Relaxed structures: InSe

In InSe, a fraction x of the In atoms was replaced by Al. Every composition used one cell of 16 atoms with 8 of these sites, and the atoms and the lattice relaxed.

InSe (Cmcm), relaxed in r2SCAN+D3(BJ) (VASP):
{"group": "Cmcm", "cell": {"a": 4.023, "b": 6.964, "c": 16.948}, "sites": [["In", "8f", 0, 0.3333, 0.1678], ["Se", "8f", 0, 0.3333, 0.5931]]}

InSe (Cmcm), relaxed in rev-vdW-DF2 (VASP):
{"group": "Cmcm", "cell": {"a": 4.055, "b": 7.019, "c": 16.902}, "sites": [["In", "8f", 0, 0.3333, 0.167], ["Se", "8f", 0, 0.3333, 0.5907]]}

InSe (Cmcm), relaxed in HSE06+D3 (VASP):
{"group": "Cmcm", "cell": {"a": 4.026, "b": 6.975, "c": 17.257}, "sites": [["In", "8f", 0, 0.3333, 0.6692], ["Se", "8f", 0, 0.3334, 0.0968]]}

AlIn7Se8 (Cm), relaxed in rev-vdW-DF2 (VASP):
{"group": "Cm", "cell": {"a": 34.423, "b": 4.01, "c": 6.956, "beta": 101.61}, "sites": [["Al", "2a", 0.0795, 0, 0.4187], ["In", "2a", 0.0865, 0.5, 0.9133], ["In", "2a", 0.1596, 0, 0.4945], ["In", "2a", 0.1694, 0.5, 0.0045], ["In", "2a", 0.3334, 0, 0.9992], ["In", "2a", 0.3339, 0.5, 0.5005], ["In", "2a", 0.4165, 0, 0.0821], ["In", "2a", 0.417, 0.5, 0.5833], ["Se", "2a", 0.0467, 0, 0.7012], ["Se", "2a", 0.0499, 0.5, 0.2286], ["Se", "2a", 0.2019, 0.5, 0.3808], ["Se", "2a", 0.2047, 0, 0.8606], ["Se", "2a", 0.2947, 0.5, 0.1289], ["Se", "2a", 0.2948, 0, 0.627], ["Se", "2a", 0.4556, 0.5, 0.2874], ["Se", "2a", 0.456, 0, 0.7894]]}

Al5In3Se8 (Cm), relaxed in rev-vdW-DF2 (VASP):
{"group": "Cm", "cell": {"a": 33.98, "b": 3.851, "c": 6.682, "beta": 101.31}, "sites": [["Al", "2a", 0.0802, 0.5, 0.246], ["Al", "2a", 0.0883, 0, 0.753], ["Al", "2a", 0.1665, 0, 0.8276], ["Al", "2a", 0.3264, 0, 0.6654], ["Al", "2a", 0.424, 0.5, 0.2633], ["In", "2a", 0.1598, 0.5, 0.3335], ["In", "2a", 0.3432, 0.5, 0.1708], ["In", "2a", 0.4073, 0, 0.7344], ["Se", "2a", 0.0493, 0, 0.389], ["Se", "2a", 0.052, 0.5, 0.8773], ["Se", "2a", 0.1992, 0.5, 0.0232], ["Se", "2a", 0.2027, 0, 0.5467], ["Se", "2a", 0.2973, 0, 0.9656], ["Se", "2a", 0.2974, 0.5, 0.4635], ["Se", "2a", 0.4531, 0, 0.1193], ["Se", "2a", 0.4534, 0.5, 0.6213]]}

Al5In3Se8 (Cm), relaxed in HSE06+D3 (VASP):
{"group": "Cm", "cell": {"a": 34.702, "b": 3.825, "c": 6.643, "beta": 100.98}, "sites": [["Al", "2a", 0.0818, 0.5, 0.2484], ["Al", "2a", 0.0887, 0, 0.7523], ["Al", "2a", 0.1649, 0, 0.825], ["Al", "2a", 0.329, 0, 0.6679], ["Al", "2a", 0.4214, 0.5, 0.2603], ["In", "2a", 0.1594, 0.5, 0.3329], ["In", "2a", 0.3428, 0.5, 0.1717], ["In", "2a", 0.4077, 0, 0.736], ["Se", "2a", 0.0518, 0, 0.3903], ["Se", "2a", 0.0546, 0.5, 0.8811], ["Se", "2a", 0.1963, 0.5, 0.0188], ["Se", "2a", 0.2, 0, 0.5445], ["Se", "2a", 0.2999, 0, 0.9656], ["Se", "2a", 0.3004, 0.5, 0.4701], ["Se", "2a", 0.4502, 0, 0.1194], ["Se", "2a", 0.4508, 0.5, 0.6157]]}

Al3InSe4 (Cm), relaxed in rev-vdW-DF2 (VASP):
{"group": "Cm", "cell": {"a": 33.763, "b": 3.825, "c": 6.628, "beta": 101.14}, "sites": [["Al", "2a", 0.0797, 0, 0.7462], ["Al", "2a", 0.0884, 0.5, 0.2517], ["Al", "2a", 0.1672, 0.5, 0.3259], ["Al", "2a", 0.3302, 0, 0.6654], ["Al", "2a", 0.3383, 0.5, 0.1756], ["Al", "2a", 0.4171, 0.5, 0.2564], ["In", "2a", 0.1598, 0, 0.8337], ["In", "2a", 0.4102, 0, 0.7361], ["Se", "2a", 0.0484, 0.5, 0.8892], ["Se", "2a", 0.0517, 0, 0.3761], ["Se", "2a", 0.2002, 0, 0.5238], ["Se", "2a", 0.2039, 0.5, 0.0445], ["Se", "2a", 0.2987, 0.5, 0.4612], ["Se", "2a", 0.3016, 0, 0.9786], ["Se", "2a", 0.4504, 0, 0.1257], ["Se", "2a", 0.454, 0.5, 0.6097]]}

Al3InSe4 (Cm), relaxed in HSE06+D3 (VASP):
{"group": "Cm", "cell": {"a": 34.484, "b": 3.798, "c": 6.587, "beta": 100.78}, "sites": [["Al", "2a", 0.0815, 0, 0.7489], ["Al", "2a", 0.0889, 0.5, 0.2514], ["Al", "2a", 0.1656, 0.5, 0.3237], ["Al", "2a", 0.3318, 0, 0.6664], ["Al", "2a", 0.3389, 0.5, 0.1774], ["Al", "2a", 0.4156, 0.5, 0.2553], ["In", "2a", 0.1596, 0, 0.8333], ["In", "2a", 0.4099, 0, 0.7355], ["Se", "2a", 0.051, 0.5, 0.8907], ["Se", "2a", 0.0543, 0, 0.3805], ["Se", "2a", 0.1972, 0, 0.5192], ["Se", "2a", 0.2013, 0.5, 0.0429], ["Se", "2a", 0.3012, 0.5, 0.4651], ["Se", "2a", 0.3044, 0, 0.9806], ["Se", "2a", 0.4475, 0, 0.1232], ["Se", "2a", 0.4514, 0.5, 0.606]]}

AlSe (Cmcm), relaxed in r2SCAN+D3(BJ) (VASP):
{"group": "Cmcm", "cell": {"a": 3.741, "b": 6.475, "c": 16.451}, "sites": [["Al", "8f", 0, 0.3334, 0.1719], ["Se", "8f", 0, 0.3332, 0.6026]]}

AlSe (Cmcm), relaxed in rev-vdW-DF2 (VASP):
{"group": "Cmcm", "cell": {"a": 3.764, "b": 6.513, "c": 16.422}, "sites": [["Al", "8f", 0, 0.3334, 0.1715], ["Se", "8f", 0, 0.3331, 0.6002]]}

AlSe (Cmcm), relaxed in HSE06+D3 (VASP):
{"group": "Cmcm", "cell": {"a": 3.735, "b": 6.47, "c": 16.824}, "sites": [["Al", "8f", 0, 0.1667, 0.1736], ["Se", "8f", 0, 0.1666, 0.6057]]}
